Computed properties of TaMoGa (I4mm)

The starting structure is a calculated one from the Alexandria database (agm001836306).

Our DFT code relaxed the cell in r2SCAN, with our DFT code's soft PAW datasets, plane waves to 500 eV, Gaussian smearing of 0.1 eV. A copy was also relaxed with the hybrid HSE06 (our DFT code).

Computing times, on virtual CPUs of a shared AMD EPYC server
Method | k-points | One run
r2SCAN (our DFT code) | 11×11×11 | 38 s on 1 CPU
rSCAN (GPAW) | 11×11×11 | not given
HSE06 (our DFT code) | 9×9×9 | 59 s on 2 CPUs
HSE12s+SOC (our DFT code) | 9×9×9 | 2.6 min on 8 CPUs
PBEsol+DMFT (w2dynamics) | 18×18×18 | not given
One run is the wall time to compute the 3-atom cell from scratch, at fixed geometry with those k-points, plus any analysis of its bands, orbitals and charges, which differs between methods. DMFT's k-points and times are for primitive cells, which can have fewer atoms, and one run covers its bands and all the iterations of its loop.

The plasma energy is the unscreened one, from the bands' slopes on the Fermi surface, which was sampled on a fine grid of its own, and not on the k-mesh. It is not the plasmon's energy, which is shifted by transitions between bands. Among metals that have been measured, Drude fits to optical data mostly come within 10% of such values for simple and noble metals. They are up to about 40% lower for transition metals and their compounds, and lower still for strongly correlated ones. The mean over directions is a root mean square. Spin-orbit coupling can matter with Ta: in tests on metals with 5d elements, it lowered the plasma energy by 5% typically and 17% at most. The resistivity is only the part that phonons cause in a perfect, ordered crystal, by the Boltzmann equation with harmonic phonons and no thermal expansion. In tests, half of 74 compounds measured 1.1 to 2 times r2SCAN's value, or 1.2 to 2.1 times PBEsol's, in part from their defects. A quarter measured more, carbides often several times as much, and a few about a third less than was computed. Spin-orbit coupling is left out, and can matter with Ta: in tests with Ta, W, Re, Ir and Pt, leaving it out put the resistivity 4 to 36% low. The mean over directions is the inverse of the mean conductivity, and is near a polycrystal's value. HSE06 tends to make a metal's bands too wide and its moments too large, so a GGA is often nearer to measurement.

Property | Method and value
Formation energy (eV/atom) | r2SCAN gives −0.208, HSE06 gives −0.251
Volume per atom (Å³) | r2SCAN gives 16.16, HSE06 gives 16.10
Resistivity from phonons at 300 K (mean over directions), in μΩ cm | r2SCAN gives 45.7
Drude plasma energy (mean over directions), in eV | r2SCAN gives 2.86

It has no band gap in r2SCAN, and the states at the Fermi level are mainly Mo d and Ta d. It has none in HSE06 or HSE12s+SOC either. Dynamical mean-field theory (PBEsol+DMFT in w2dynamics; U = 3.2 eV and J = 0.53 eV on Mo d) describes the paramagnet at 600 K. Such results depend on U and J. The paramagnet is a Fermi liquid. It has a mass enhancement of 1.1 and no large unscreened d moment.

At 0 K, r2SCAN finds no imaginary vibration in a supercell of 192 atoms.

Tetragonal, I4mm (No. 107), with a = 3.362 Å, c = 8.578 Å
Ga 2a (0, 0, 0.326)
Mo 2a (0, 0, 0.660)
Ta 2a (0, 0, 0.999)